Relaxed structures: Pb2Si

A uniaxial stress strained Pb2Si along [100]. Positive strain is tensile. Indices refer to the conventional cell of the ordered crystal (Imm2). The atoms and the rest of the lattice relaxed, so that the only stress is the imposed one.

Pb2Si (Imm2), relaxed in LAK (VASP):
{"group": "Imm2", "cell": {"a": 4.606, "b": 14.032, "c": 6.741}, "sites": [["Pb", "2a", 0, 0, 0.9578], ["Pb", "2b", 0, 0.5, 0.756], ["Pb", "4d", 0, 0.3198, 0.0173], ["Si", "4d", 0, 0.1694, 0.7508]]}

Pb2Si (Imm2), relaxed in LDA (SIESTA):
{"group": "Imm2", "cell": {"a": 4.458, "b": 13.548, "c": 6.49}, "sites": [["Pb", "2a", 0, 0, 0.2421], ["Pb", "2b", 0, 0.5, 0.0387], ["Pb", "4d", 0, 0.1805, 0.9837], ["Si", "4d", 0, 0.3312, 0.2509]]}

Pb2Si (Imm2), -1.5% uniaxial strain along [100], relaxed in r2SCAN (VASP):
{"group": "Imm2", "cell": {"a": 4.434, "b": 13.697, "c": 6.601}, "sites": [["Pb", "2a", 0, 0, 0.2413], ["Pb", "2b", 0, 0.5, 0.0423], ["Pb", "4d", 0, 0.1806, 0.9841], ["Si", "4d", 0, 0.3309, 0.249]]}

Pb2Si (Imm2), -1.5% uniaxial strain along [100], relaxed in PBE (VASP):
{"group": "Imm2", "cell": {"a": 4.442, "b": 13.93, "c": 6.752}, "sites": [["Pb", "2a", 0, 0, 0.0478], ["Pb", "2b", 0, 0.5, 0.2384], ["Pb", "4d", 0, 0.3187, 0.9838], ["Si", "4d", 0, 0.1697, 0.2481]]}

Pb2Si (Imm2), -1.5% uniaxial strain along [100], relaxed in LAK (VASP):
{"group": "Imm2", "cell": {"a": 4.536, "b": 14.078, "c": 6.801}, "sites": [["Pb", "2a", 0, 0, 0.0457], ["Pb", "2b", 0, 0.5, 0.2415], ["Pb", "4d", 0, 0.3196, 0.9834], ["Si", "4d", 0, 0.1697, 0.248]]}

Pb2Si (Imm2), -1.5% uniaxial strain along [100], relaxed in LDA (SIESTA):
{"group": "Imm2", "cell": {"a": 4.392, "b": 13.587, "c": 6.546}, "sites": [["Pb", "2a", 0, 0, 0.0414], ["Pb", "2b", 0, 0.5, 0.24], ["Pb", "4d", 0, 0.3194, 0.9849], ["Si", "4d", 0, 0.169, 0.2494]]}

Pb2Si (Imm2), -0.75% uniaxial strain along [100], relaxed in r2SCAN (VASP):
{"group": "Imm2", "cell": {"a": 4.468, "b": 13.676, "c": 6.574}, "sites": [["Pb", "2a", 0, 0, 0.9591], ["Pb", "2b", 0, 0.5, 0.7576], ["Pb", "4d", 0, 0.3195, 0.0163], ["Si", "4d", 0, 0.169, 0.7503]]}

Pb2Si (Imm2), -0.75% uniaxial strain along [100], relaxed in PBE (VASP):
{"group": "Imm2", "cell": {"a": 4.476, "b": 13.91, "c": 6.724}, "sites": [["Pb", "2a", 0, 0, 0.7605], ["Pb", "2b", 0, 0.5, 0.9536], ["Pb", "4d", 0, 0.1812, 0.0166], ["Si", "4d", 0, 0.3304, 0.7514]]}

Pb2Si (Imm2), -0.75% uniaxial strain along [100], relaxed in LAK (VASP):
{"group": "Imm2", "cell": {"a": 4.57, "b": 14.053, "c": 6.771}, "sites": [["Pb", "2a", 0, 0, 0.0438], ["Pb", "2b", 0, 0.5, 0.2429], ["Pb", "4d", 0, 0.3197, 0.9831], ["Si", "4d", 0, 0.1696, 0.2486]]}

Pb2Si (Imm2), -0.75% uniaxial strain along [100], relaxed in LDA (SIESTA):
{"group": "Imm2", "cell": {"a": 4.425, "b": 13.566, "c": 6.518}, "sites": [["Pb", "2a", 0, 0, 0.7589], ["Pb", "2b", 0, 0.5, 0.9601], ["Pb", "4d", 0, 0.1805, 0.0157], ["Si", "4d", 0, 0.3311, 0.7498]]}

Pb2Si (Imm2), +0.75% uniaxial strain along [100], relaxed in r2SCAN (VASP):
{"group": "Imm2", "cell": {"a": 4.535, "b": 13.655, "c": 6.52}, "sites": [["Pb", "2a", 0, 0, 0.7558], ["Pb", "2b", 0, 0.5, 0.9612], ["Pb", "4d", 0, 0.1805, 0.0174], ["Si", "4d", 0, 0.3311, 0.7491]]}

Pb2Si (Imm2), +0.75% uniaxial strain along [100], relaxed in PBE (VASP):
{"group": "Imm2", "cell": {"a": 4.543, "b": 13.868, "c": 6.664}, "sites": [["Pb", "2a", 0, 0, 0.9569], ["Pb", "2b", 0, 0.5, 0.758], ["Pb", "4d", 0, 0.319, 0.0174], ["Si", "4d", 0, 0.1692, 0.7501]]}

Pb2Si (Imm2), +0.75% uniaxial strain along [100], relaxed in LAK (VASP):
{"group": "Imm2", "cell": {"a": 4.64, "b": 14.019, "c": 6.714}, "sites": [["Pb", "2a", 0, 0, 0.755], ["Pb", "2b", 0, 0.5, 0.959], ["Pb", "4d", 0, 0.1802, 0.0177], ["Si", "4d", 0, 0.3307, 0.7502]]}

Pb2Si (Imm2), +0.75% uniaxial strain along [100], relaxed in LDA (SIESTA):
{"group": "Imm2", "cell": {"a": 4.492, "b": 13.537, "c": 6.463}, "sites": [["Pb", "2a", 0, 0, 0.0376], ["Pb", "2b", 0, 0.5, 0.2431], ["Pb", "4d", 0, 0.3195, 0.9831], ["Si", "4d", 0, 0.1687, 0.2515]]}

Pb2Si (Imm2), +1.5% uniaxial strain along [100], relaxed in r2SCAN (VASP):
{"group": "Imm2", "cell": {"a": 4.569, "b": 13.651, "c": 6.494}, "sites": [["Pb", "2a", 0, 0, 0.962], ["Pb", "2b", 0, 0.5, 0.7549], ["Pb", "4d", 0, 0.3196, 0.0179], ["Si", "4d", 0, 0.1689, 0.7486]]}

Pb2Si (Imm2), +1.5% uniaxial strain along [100], relaxed in PBE (VASP):
{"group": "Imm2", "cell": {"a": 4.577, "b": 13.851, "c": 6.634}, "sites": [["Pb", "2a", 0, 0, 0.9584], ["Pb", "2b", 0, 0.5, 0.7569], ["Pb", "4d", 0, 0.3191, 0.0178], ["Si", "4d", 0, 0.1691, 0.7495]]}

Pb2Si (Imm2), +1.5% uniaxial strain along [100], relaxed in LAK (VASP):
{"group": "Imm2", "cell": {"a": 4.674, "b": 14.011, "c": 6.688}, "sites": [["Pb", "2a", 0, 0, 0.9601], ["Pb", "2b", 0, 0.5, 0.7541], ["Pb", "4d", 0, 0.3198, 0.0181], ["Si", "4d", 0, 0.1693, 0.7498]]}

Pb2Si (Imm2), +1.5% uniaxial strain along [100], relaxed in LDA (SIESTA):
{"group": "Imm2", "cell": {"a": 4.525, "b": 13.531, "c": 6.435}, "sites": [["Pb", "2a", 0, 0, 0.0367], ["Pb", "2b", 0, 0.5, 0.2441], ["Pb", "4d", 0, 0.3196, 0.9825], ["Si", "4d", 0, 0.1687, 0.2521]]}

Pb2Si (Imm2), +1.5% uniaxial strain along [100], other dimensions held, relaxed in r2SCAN (VASP):
{"group": "Imm2", "cell": {"a": 4.569, "b": 13.662, "c": 6.547}, "sites": [["Pb", "2a", 0, 0, 0.9618], ["Pb", "2b", 0, 0.5, 0.7547], ["Pb", "4d", 0, 0.3197, 0.0179], ["Si", "4d", 0, 0.169, 0.7488]]}

Pb2Si (Imm2), +1.5% uniaxial strain along [100], other dimensions held, relaxed in PBE (VASP):
{"group": "Imm2", "cell": {"a": 4.577, "b": 13.888, "c": 6.694}, "sites": [["Pb", "2a", 0, 0, 0.9574], ["Pb", "2b", 0, 0.5, 0.757], ["Pb", "4d", 0, 0.3191, 0.0179], ["Si", "4d", 0, 0.1693, 0.7499]]}

Pb2Si (Imm2), +1.5% uniaxial strain along [100], other dimensions held, relaxed in LAK (VASP):
{"group": "Imm2", "cell": {"a": 4.674, "b": 14.035, "c": 6.742}, "sites": [["Pb", "2a", 0, 0, 0.9593], ["Pb", "2b", 0, 0.5, 0.7542], ["Pb", "4d", 0, 0.3198, 0.0182], ["Si", "4d", 0, 0.1694, 0.75]]}

Pb2Si (Imm2), +1.5% uniaxial strain along [100], other dimensions held, relaxed in LDA (SIESTA):
{"group": "Imm2", "cell": {"a": 4.525, "b": 13.548, "c": 6.49}, "sites": [["Pb", "2a", 0, 0, 0.963], ["Pb", "2b", 0, 0.5, 0.7557], ["Pb", "4d", 0, 0.3197, 0.0175], ["Si", "4d", 0, 0.1689, 0.7482]]}
